Relaxed structures: CuAlS2

One point defect at a time was put into CuAlS2: Cu-on-Al antisite; S vacancy. The perfect cell has 32 atoms. Its lattice was held, and the atoms relaxed.

A neutral Cu-on-Al antisite in CuAlS2 (I-42d), 32-atom cell, spin-polarized, relaxed in r2SCAN (VASP):
{"group": "I-4", "cell": {"a": 7.486, "c": 20.931}, "sites": [["Al", "2a", 0, 0, 0], ["Al", "2c", 0, 0.5, 0.25], ["Al", "2d", 0, 0.5, 0.75], ["Al", "8g", 0.245, 0.7492, 0.6236], ["Cu", "2b", 0, 0, 0.5], ["Cu", "4e", 0, 0, 0.2518], ["Cu", "4f", 0, 0.5, 0.505], ["Cu", "8g", 0.2459, 0.7475, 0.8748], ["S", "8g", 0.0008, 0.2469, 0.563], ["S", "8g", 0.0034, 0.2547, 0.3133], ["S", "8g", 0.0041, 0.7524, 0.0622], ["S", "8g", 0.0053, 0.2511, 0.8114]]}

A neutral Cu-on-Al antisite in CuAlS2 (I-42d), 32-atom cell, spin-polarized, relaxed in PBEsol (GPAW):
{"group": "I-4", "cell": {"a": 7.452, "c": 20.96}, "sites": [["Al", "2a", 0, 0, 0], ["Al", "2c", 0, 0.5, 0.25], ["Al", "2d", 0, 0.5, 0.75], ["Al", "8g", 0.244, 0.7494, 0.6233], ["Cu", "2b", 0, 0, 0.5], ["Cu", "4e", 0, 0, 0.2517], ["Cu", "4f", 0, 0.5, 0.5042], ["Cu", "8g", 0.2458, 0.7486, 0.8747], ["S", "8g", 0.0008, 0.2522, 0.3134], ["S", "8g", 0.0018, 0.7497, 0.0621], ["S", "8g", 0.0034, 0.2488, 0.8116], ["S", "8g", 0.0039, 0.2472, 0.5624]]}

A neutral S vacancy in CuAlS2 (I-42d), 32-atom cell, relaxed in r2SCAN (VASP):
{"group": "C2", "cell": {"a": 10.586, "b": 10.586, "c": 11.728, "beta": 116.83}, "sites": [["Al", "4c", 0.139, 0.8098, 0.5963], ["Al", "4c", 0.1884, 0.3121, 0.623], ["Al", "4c", 0.1885, 0.0695, 0.1269], ["Al", "4c", 0.1906, 0.5615, 0.126], ["Cu", "4c", 0.0468, 0.3111, 0.8643], ["Cu", "4c", 0.0656, 0.0709, 0.3698], ["Cu", "4c", 0.0671, 0.8165, 0.8794], ["Cu", "4c", 0.076, 0.5296, 0.3463], ["S", "2a", 0, 0.4422, 0], ["S", "2a", 0, 0.9486, 0], ["S", "2b", 0, 0.1919, 0.5], ["S", "4c", 0.1225, 0.9412, 0.7474], ["S", "4c", 0.1255, 0.6893, 0.2472], ["S", "4c", 0.1329, 0.4359, 0.7512], ["S", "4c", 0.1554, 0.1968, 0.265], ["S", "4c", 0.2426, 0.9324, 0.4971], ["S", "4c", 0.2444, 0.1877, 0.9949]]}

A neutral S vacancy in CuAlS2 (I-42d), 32-atom cell, relaxed in PBEsol (GPAW):
{"group": "C2", "cell": {"a": 10.539, "b": 10.539, "c": 11.73, "beta": 116.69}, "sites": [["Al", "4c", 0.1387, 0.8075, 0.5962], ["Al", "4c", 0.1872, 0.0698, 0.1264], ["Al", "4c", 0.1884, 0.312, 0.6226], ["Al", "4c", 0.1906, 0.5614, 0.1264], ["Cu", "4c", 0.0469, 0.3123, 0.8639], ["Cu", "4c", 0.0653, 0.0703, 0.3701], ["Cu", "4c", 0.0687, 0.816, 0.8798], ["Cu", "4c", 0.0765, 0.5304, 0.3464], ["S", "2a", 0, 0.44, 0], ["S", "2a", 0, 0.9452, 0], ["S", "2b", 0, 0.1891, 0.5], ["S", "4c", 0.1208, 0.9403, 0.7471], ["S", "4c", 0.1225, 0.6903, 0.2464], ["S", "4c", 0.1318, 0.4363, 0.7514], ["S", "4c", 0.1523, 0.1974, 0.2649], ["S", "4c", 0.2422, 0.9342, 0.4977], ["S", "4c", 0.2428, 0.1901, 0.9939]]}
